Computed properties of BaAu2Te2 (P-3m1)

BaAu2Te2 was built from SrAu2Te2 (P-3m1) by replacing Sr by Ba.

VASP relaxed the cell in r2SCAN+D3(BJ), with PBE PAW potentials (Te, Ba_sv_GW, Au), a 520 eV cutoff, Gaussian smearing of 0.02 eV. A copy was also relaxed with rev-vdW-DF2 (Quantum ESPRESSO), LDA (VASP) and optPBE-vdW (VASP).

Computing times, on virtual CPUs of a shared Intel Xeon server
Method | k-points | One run
r2SCAN+D3(BJ) (VASP) | 7×7×4 | not given
r2SCAN+D3(BJ) (GPAW) | 7×7×4 | 56 s on 6 CPUs
rev-vdW-DF2 (Quantum ESPRESSO) | 7×7×4 | not given
LDA (VASP) | 7×7×4 | not given
optPBE-vdW (VASP) | 7×7×4 | not given
r2SCAN+D4 (VASP) | 7×7×4 | not given
One run is the wall time to compute the 5-atom cell from scratch, at fixed geometry with those k-points, plus any analysis of its bands, orbitals and charges, which differs between methods.

optPBE-vdW is a nonlocal van der Waals functional whose exchange was fitted to molecular dimers.

Property | Method and value
Formation energy (eV/atom) | r2SCAN+D3(BJ) gives −0.795, rev-vdW-DF2 gives −0.666, LDA gives −0.685, optPBE-vdW gives −0.725
Volume per atom (Å³) | r2SCAN+D3(BJ) gives 30.60, rev-vdW-DF2 gives 31.19, LDA gives 28.87, optPBE-vdW gives 32.72
Bulk modulus (GPa) | rev-vdW-DF2 gives 41
Shear modulus (GPa) | rev-vdW-DF2 gives 15
Highest TO phonon at Γ (cm⁻¹) | rev-vdW-DF2 gives 124

It has no band gap in r2SCAN+D3(BJ). The hybrid HSE06+D3(BJ) in the program VASP has no result, as it failed a test of convergence.

At 0 K, rev-vdW-DF2 finds it unstable, with imaginary vibration at the zone centre (down to 28i cm⁻¹).

The crystal is trigonal (P-3m1). Its primitive cell in extended XYZ format, in Å:
5
Lattice="4.7135 0 0 -2.3567 4.082 0 0 0 7.9519" pbc="T T T"
Ba 0 0 0
Te 0 2.721 5.684
Te 2.357 1.361 2.268
Au 0 2.721 2.313
Au 2.357 1.361 5.639